Relaxed structures: Ag3AsS3

In Ag3AsS3, a fraction x of the As atoms was replaced by P. Every composition used one cell of 14 atoms with 2 of these sites, and the atoms and the lattice relaxed.

Ag3AsS3 (R3c), relaxed in PBEsol (VASP):
{"group": "R3c", "cell": {"a": 10.632, "c": 8.776}, "sites": [["Ag", "18b", 0.073, 0.3719, 0.9561], ["As", "6a", 0, 0, 0.4891], ["S", "18b", 0.0978, 0.2164, 0.6196]]}
